Relaxed structures: In2SnS

The S and Sn atoms of In2SnS were arranged in different patterns on the sites that they share. All patterns used one cell of 16 atoms with 8 of these sites, and the atoms and the lattice relaxed.

In2SnS (Fdd2), relaxed in r2SCAN (VASP):
{"group": "Fdd2", "cell": {"a": 8.817, "b": 8.818, "c": 12.794}, "sites": [["In", "16b", 0.0082, 0.2582, 0.125], ["S", "8a", 0, 0, 0.75], ["Sn", "8a", 0, 0, 0.25]]}

In2SnS (Fdd2), relaxed in PBEsol (VASP):
{"group": "Fdd2", "cell": {"a": 8.779, "b": 8.78, "c": 12.675}, "sites": [["In", "16b", 0.0091, 0.2592, 0.125], ["S", "8a", 0, 0, 0.75], ["Sn", "8a", 0, 0, 0.25]]}

In2SnS (Pmm2), relaxed in r2SCAN (VASP):
{"group": "Pmm2", "cell": {"a": 4.665, "b": 4.67, "c": 5.725}, "sites": [["In", "1b", 0, 0.5, 0.255], ["In", "1c", 0.5, 0, 0.7447], ["S", "1d", 0.5, 0.5, 0.5], ["Sn", "1a", 0, 0, 0.0003]]}

In2SnS (Pmm2), relaxed in PBEsol (VASP):
{"group": "Pmm2", "cell": {"a": 4.633, "b": 4.649, "c": 5.684}, "sites": [["In", "1b", 0, 0.5, 0.2575], ["In", "1c", 0.5, 0, 0.7413], ["S", "1d", 0.5, 0.5, 0.5004], ["Sn", "1a", 0, 0, 0.0007]]}

In2SnS (P1), relaxed in PBEsol (VASP):
16
Lattice="-3.0559 3.0367 6.1626 3.1151 -3.1299 6.2401 6.4279 6.4249 -0.016" pbc="T T T"
S 3.425 6.34 2.968
S 2.917 -0.099 3.213
In 1.551 1.691 4.696
In 4.875 4.876 4.675
Sn -2.812 3.071 5.975
Sn 0.336 6.127 6.054
S 0.08 0.011 6.211
Sn 3.03 3.492 6.362
In 8.041 4.774 7.64
In 4.79 1.624 7.652
In 4.86 7.809 7.716
In 1.294 4.698 8.21
S 3.118 -0.052 9.147
Sn 3.391 6.128 9.377
In 1.745 1.631 10.644
In 5.142 4.605 10.88

In2SnS (Cm), relaxed in r2SCAN (VASP):
{"group": "Cm", "cell": {"a": 7.908, "b": 4.585, "c": 7.551, "beta": 110.33}, "sites": [["In", "2a", 0.1262, 0.5, 0.8778], ["In", "2a", 0.1266, 0, 0.3813], ["S", "2a", 0.0019, 0.5, 0.5071], ["Sn", "2a", 0.4953, 0.5, 0.9838]]}

In2SnS (Cm), relaxed in PBEsol (VASP):
{"group": "Cm", "cell": {"a": 7.873, "b": 4.533, "c": 7.537, "beta": 110.46}, "sites": [["In", "2a", 0.1258, 0, 0.3834], ["In", "2a", 0.1267, 0.5, 0.8743], ["S", "2a", 0.0009, 0.5, 0.5063], ["Sn", "2a", 0.4966, 0.5, 0.986]]}
